Relaxed structures: MoSe2

In a sheet of MoSe2, a fraction x of the Mo atoms was replaced by W. Every composition used one cell of 12 atoms with 4 of these sites, and the atoms and the in-plane lattice relaxed.

A sheet of Mo3WSe8, relaxed in PBEsol (Quantum ESPRESSO):
12
Lattice="6.5327 0 0 -3.2663 5.6575 0 0 0 16.332" pbc="T T F"
Se 1.636 0.942 6.5
Se 4.897 0.942 6.5
Se 0 3.774 6.5
Se 3.266 3.772 6.501
W 0 1.886 8.166
Mo 3.266 1.89 8.166
Mo -1.636 4.713 8.166
Mo 1.636 4.713 8.166
Se 1.636 0.942 9.832
Se 4.897 0.942 9.832
Se 0 3.774 9.832
Se 3.266 3.772 9.831
